Relaxed structures from a DFT study of P on Al's site in AlN (P63mc)

They can include metastable forms, forms that only their symmetry keeps from distorting, and reference structures, such as a clean host or a free molecule. Many lattices were held, and may come from another functional.

A supercell with the defect (35 Al, 36 N and 1 P atoms, charge +2), relaxed in r2SCAN:
72
Lattice="9.3154 0 0 4.6577 8.0673 0 0 0 9.952" pbc="T T T"
Al 3.124 1.828 0.023
Al 6.192 1.828 0.023
P 9.315 1.793 0.02
Al 4.658 4.482 0.011
Al 7.723 4.48 0.023
Al 10.908 4.48 0.023
Al 6.189 7.137 0.023
Al 12.442 7.137 0.023
Al 9.316 7.171 0.024
N 9.313 1.791 1.71
N 3.102 1.793 1.898
N 6.209 1.793 1.898
N 4.655 4.48 1.906
N 7.759 4.477 1.898
N 10.867 4.477 1.898
N 6.205 7.169 1.898
N 9.313 7.169 1.914
N 12.421 7.169 1.898
Al 1.589 0.875 2.484
Al 4.657 0.893 2.507
Al 7.726 0.875 2.484
Al 3.111 3.589 2.512
Al 6.204 3.589 2.512
Al 9.315 3.627 2.484
Al 4.658 6.268 2.512
Al 7.765 6.276 2.507
Al 10.865 6.276 2.507
N 1.544 0.905 4.364
N 4.66 0.902 4.402
N 7.776 0.905 4.364
N 3.105 3.586 4.403
N 6.215 3.586 4.403
N 9.318 3.575 4.364
N 4.66 6.279 4.403
N 7.762 6.275 4.402
N 10.873 6.275 4.402
Al 3.104 1.794 4.983
Al 6.211 1.794 4.983
Al 9.316 1.793 4.963
Al 4.658 4.482 4.986
Al 7.762 4.481 4.983
Al 10.869 4.481 4.983
Al 6.209 7.171 4.983
Al 9.316 7.171 4.986
Al 12.422 7.171 4.983
N 3.091 1.783 6.9
N 6.22 1.783 6.9
N 9.313 1.791 6.851
N 4.655 4.48 6.884
N 7.772 4.473 6.9
N 10.854 4.473 6.9
N 6.208 7.183 6.9
N 9.313 7.169 6.884
N 12.418 7.183 6.9
Al 1.532 0.908 7.425
Al 7.783 0.908 7.425
Al 9.315 3.562 7.425
Al 4.658 0.889 7.462
Al 3.109 3.587 7.462
Al 6.206 3.587 7.462
Al 4.658 6.27 7.462
Al 7.769 6.278 7.462
Al 10.862 6.278 7.462
N 4.66 0.898 9.371
N 1.388 0.995 9.423
N 7.932 0.995 9.423
N 9.318 3.395 9.423
N 3.109 3.588 9.363
N 6.211 3.588 9.363
N 4.66 6.275 9.363
N 7.766 6.277 9.372
N 10.87 6.277 9.372

A supercell with the defect (95 Al, 96 N and 1 P atoms, charge +2), relaxed in r2SCAN:
192
Lattice="12.4205 0 0 6.2102 10.7565 0 0 0 14.928" pbc="T T T"
Al 3.122 1.828 0.022
Al 6.21 1.793 0.003
Al 9.299 1.828 0.022
P 12.421 1.793 0.017
Al 4.668 4.488 0.006
Al 7.752 4.488 0.007
Al 10.829 4.479 0.022
Al 14.012 4.479 0.022
Al 6.21 7.159 0.007
Al 9.314 7.17 0.004
Al 12.421 7.173 0.013
Al 15.526 7.171 0.003
Al 7.741 9.828 0.022
Al 17.101 9.828 0.022
Al 10.87 9.859 0.013
Al 13.972 9.859 0.013
N 12.42 1.792 1.707
N 3.099 1.795 1.897
N 6.21 1.792 1.898
N 9.321 1.795 1.897
N 4.656 4.481 1.901
N 7.763 4.481 1.901
N 10.868 4.476 1.897
N 13.972 4.475 1.897
N 6.21 7.172 1.901
N 9.315 7.171 1.898
N 12.42 7.169 1.905
N 15.525 7.171 1.898
N 7.758 9.863 1.897
N 10.866 9.86 1.905
N 13.974 9.86 1.905
N 17.083 9.863 1.897
Al 1.588 0.876 2.49
Al 4.666 0.893 2.501
Al 7.755 0.893 2.501
Al 10.833 0.876 2.49
Al 3.115 3.591 2.508
Al 6.21 3.586 2.5
Al 9.306 3.591 2.508
Al 12.42 3.626 2.49
Al 4.658 6.274 2.5
Al 7.762 6.274 2.5
Al 10.867 6.284 2.501
Al 13.974 6.284 2.501
Al 6.21 8.952 2.508
Al 9.323 8.958 2.501
Al 12.421 8.964 2.502
Al 15.519 8.958 2.501
N 1.536 0.906 4.365
N 4.654 0.898 4.392
N 7.767 0.898 4.392
N 10.885 0.906 4.365
N 3.105 3.586 4.393
N 6.211 3.585 4.394
N 9.316 3.586 4.393
N 12.421 3.567 4.365
N 4.658 6.275 4.394
N 7.764 6.275 4.394
N 10.869 6.271 4.392
N 13.973 6.271 4.392
N 6.211 8.965 4.393
N 9.313 8.967 4.392
N 12.421 8.964 4.396
N 15.529 8.967 4.392
Al 3.106 1.795 4.986
Al 6.21 1.794 4.99
Al 9.315 1.795 4.986
Al 12.42 1.793 5.005
Al 4.66 4.483 4.991
Al 7.76 4.483 4.991
Al 10.865 4.481 4.986
Al 13.976 4.481 4.986
Al 6.21 7.168 4.991
Al 9.314 7.17 4.99
Al 12.42 7.171 4.99
Al 15.526 7.17 4.99
Al 7.761 9.858 4.986
Al 10.868 9.86 4.99
Al 13.973 9.86 4.99
Al 17.08 9.858 4.986
N 3.101 1.791 6.881
N 6.21 1.791 6.886
N 9.319 1.791 6.881
N 12.42 1.792 6.892
N 4.655 4.48 6.887
N 7.764 4.48 6.887
N 10.871 4.479 6.881
N 13.969 4.479 6.881
N 6.21 7.172 6.887
N 9.316 7.171 6.886
N 12.42 7.169 6.886
N 15.524 7.171 6.886
N 7.762 9.864 6.881
N 10.866 9.86 6.886
N 13.974 9.86 6.886
N 17.078 9.864 6.881
Al 1.557 0.894 7.478
Al 4.658 0.896 7.475
Al 7.763 0.896 7.475
Al 10.863 0.894 7.478
Al 3.104 3.585 7.475
Al 6.21 3.585 7.475
Al 9.316 3.585 7.475
Al 12.42 3.591 7.478
Al 4.657 6.275 7.475
Al 7.763 6.275 7.475
Al 10.868 6.275 7.475
Al 13.973 6.275 7.475
Al 6.21 8.965 7.475
Al 9.316 8.964 7.475
Al 12.421 8.964 7.473
Al 15.525 8.964 7.475
N 1.556 0.895 9.378
N 4.656 0.898 9.378
N 7.765 0.899 9.378
N 10.865 0.895 9.379
N 3.103 3.584 9.381
N 6.211 3.585 9.375
N 9.319 3.584 9.381
N 12.421 3.59 9.378
N 4.657 6.276 9.375
N 7.764 6.276 9.375
N 10.868 6.273 9.378
N 13.974 6.273 9.378
N 6.211 8.967 9.381
N 9.314 8.965 9.378
N 12.421 8.964 9.373
N 15.528 8.965 9.378
Al 12.42 1.793 9.924
Al 3.108 1.793 9.959
Al 6.21 1.793 9.959
Al 9.313 1.793 9.959
Al 4.66 4.483 9.955
Al 7.761 4.483 9.955
Al 10.867 4.484 9.959
Al 13.974 4.484 9.959
Al 6.21 7.168 9.955
Al 9.315 7.171 9.959
Al 12.42 7.173 9.957
Al 15.526 7.171 9.959
Al 7.764 9.858 9.959
Al 10.869 9.859 9.957
Al 13.972 9.859 9.957
Al 17.077 9.858 9.959
N 12.42 1.792 11.829
N 3.093 1.789 11.88
N 6.21 1.79 11.866
N 9.327 1.789 11.88
N 4.656 4.481 11.859
N 7.763 4.481 11.859
N 10.876 4.473 11.88
N 13.963 4.473 11.88
N 6.21 7.172 11.859
N 9.317 7.172 11.866
N 12.42 7.17 11.86
N 15.523 7.172 11.866
N 7.76 9.872 11.88
N 10.867 9.86 11.86
N 13.973 9.86 11.86
N 17.081 9.872 11.88
Al 1.533 0.908 12.391
Al 4.659 0.892 12.44
Al 7.762 0.892 12.44
Al 10.888 0.908 12.391
Al 3.113 3.59 12.439
Al 6.21 3.586 12.441
Al 9.308 3.59 12.439
Al 12.42 3.562 12.391
Al 4.658 6.274 12.441
Al 7.762 6.274 12.441
Al 10.872 6.278 12.44
Al 13.969 6.278 12.44
Al 6.21 8.955 12.439
Al 9.32 8.965 12.44
Al 12.421 8.964 12.441
Al 15.521 8.965 12.44
N 4.631 0.897 14.345
N 7.791 0.897 14.346
N 3.106 3.586 14.341
N 6.211 3.583 14.342
N 9.315 3.587 14.341
N 4.655 6.276 14.342
N 7.766 6.277 14.342
N 10.882 6.251 14.346
N 13.96 6.251 14.346
N 6.211 8.963 14.341
N 9.302 8.988 14.346
N 12.421 8.964 14.346
N 15.54 8.988 14.345
N 1.383 0.995 14.397
N 11.038 0.995 14.397
N 12.421 3.389 14.397

A supercell with the defect (35 Al, 36 N and 1 P atoms, charge +2), relaxed in HSE06 with r2SCAN's correction to the forces for the k-mesh:
72
Lattice="9.3133 0 0 4.6567 8.0656 0 0 0 9.9491" pbc="T T T"
Al 3.123 1.829 0.023
Al 6.191 1.829 0.023
P 9.314 1.793 0.02
Al 4.657 4.481 0.01
Al 7.721 4.479 0.023
Al 10.906 4.479 0.023
Al 6.187 7.136 0.023
Al 12.44 7.136 0.023
Al 9.314 7.17 0.024
N 9.311 1.79 1.705
N 3.101 1.793 1.897
N 6.208 1.793 1.897
N 4.654 4.479 1.906
N 7.757 4.476 1.898
N 10.865 4.476 1.897
N 6.204 7.167 1.897
N 9.311 7.167 1.913
N 12.418 7.167 1.897
Al 1.588 0.875 2.482
Al 4.656 0.893 2.506
Al 7.725 0.875 2.482
Al 3.11 3.588 2.511
Al 6.203 3.588 2.511
Al 9.313 3.626 2.482
Al 4.657 6.266 2.511
Al 7.764 6.275 2.506
Al 10.863 6.275 2.506
N 1.543 0.905 4.362
N 4.659 0.902 4.4
N 7.775 0.905 4.362
N 3.105 3.586 4.402
N 6.214 3.586 4.402
N 9.316 3.574 4.362
N 4.659 6.278 4.402
N 7.76 6.274 4.4
N 10.871 6.274 4.4
Al 3.103 1.794 4.981
Al 6.21 1.794 4.981
Al 9.314 1.793 4.961
Al 4.657 4.481 4.984
Al 7.761 4.479 4.981
Al 10.866 4.479 4.981
Al 6.207 7.17 4.981
Al 9.314 7.17 4.984
Al 12.42 7.17 4.981
N 9.311 1.79 6.849
N 3.09 1.783 6.899
N 6.219 1.783 6.899
N 4.654 4.479 6.882
N 7.771 4.472 6.899
N 10.851 4.472 6.899
N 6.207 7.181 6.899
N 9.311 7.167 6.882
N 12.415 7.181 6.899
Al 1.531 0.908 7.424
Al 7.782 0.908 7.424
Al 9.313 3.56 7.424
Al 4.656 0.889 7.459
Al 3.108 3.587 7.459
Al 6.205 3.587 7.459
Al 4.656 6.269 7.459
Al 7.767 6.276 7.459
Al 10.859 6.277 7.459
N 4.659 0.898 9.369
N 1.385 0.997 9.423
N 7.933 0.996 9.423
N 9.316 3.39 9.423
N 3.108 3.588 9.36
N 6.21 3.588 9.36
N 4.659 6.274 9.36
N 7.764 6.275 9.369
N 10.868 6.276 9.369

A supercell with the defect (35 Al, 36 N and 1 P atoms, charge +2), relaxed in PBEsol with r2SCAN's correction to the forces for the k-mesh:
72
Lattice="9.3391 0 0 4.6695 8.0879 0 0 0 9.9644" pbc="T T T"
Al 3.131 1.832 0.021
Al 6.208 1.832 0.021
P 9.339 1.798 0.019
Al 4.67 4.494 0.009
Al 7.744 4.492 0.021
Al 10.935 4.492 0.021
Al 6.206 7.156 0.021
Al 9.34 7.19 0.024
Al 12.473 7.157 0.021
N 9.336 1.795 1.715
N 3.109 1.797 1.901
N 6.225 1.797 1.901
N 4.667 4.491 1.909
N 7.778 4.488 1.901
N 10.894 4.488 1.901
N 6.221 7.186 1.901
N 9.336 7.187 1.917
N 12.452 7.187 1.901
Al 1.591 0.878 2.486
Al 4.669 0.896 2.509
Al 7.747 0.878 2.486
Al 3.118 3.597 2.514
Al 6.22 3.597 2.513
Al 9.339 3.634 2.486
Al 4.669 6.284 2.513
Al 7.785 6.292 2.509
Al 10.893 6.292 2.509
N 1.548 0.908 4.371
N 4.672 0.905 4.408
N 7.797 0.908 4.371
N 3.113 3.596 4.41
N 6.231 3.596 4.41
N 9.342 3.584 4.371
N 4.672 6.296 4.41
N 7.782 6.291 4.408
N 10.902 6.291 4.408
Al 3.112 1.798 4.989
Al 6.228 1.799 4.989
Al 9.339 1.798 4.972
Al 4.67 4.493 4.99
Al 7.783 4.492 4.989
Al 10.896 4.492 4.989
Al 6.225 7.19 4.989
Al 9.339 7.19 4.99
Al 12.454 7.19 4.989
N 3.099 1.787 6.911
N 6.235 1.788 6.91
N 9.336 1.795 6.863
N 4.667 4.491 6.892
N 7.792 4.485 6.91
N 10.881 4.484 6.91
N 6.224 7.2 6.91
N 9.336 7.187 6.893
N 12.449 7.201 6.91
Al 1.536 0.91 7.437
Al 7.802 0.91 7.437
Al 9.339 3.571 7.436
Al 4.669 0.891 7.469
Al 3.117 3.597 7.469
Al 6.222 3.597 7.469
Al 4.669 6.286 7.469
Al 7.789 6.294 7.469
Al 10.889 6.294 7.469
N 4.672 0.9 9.383
N 1.394 0.997 9.435
N 7.951 0.997 9.435
N 9.342 3.405 9.436
N 3.117 3.598 9.374
N 6.227 3.598 9.374
N 4.673 6.291 9.374
N 7.787 6.294 9.383
N 10.898 6.294 9.383
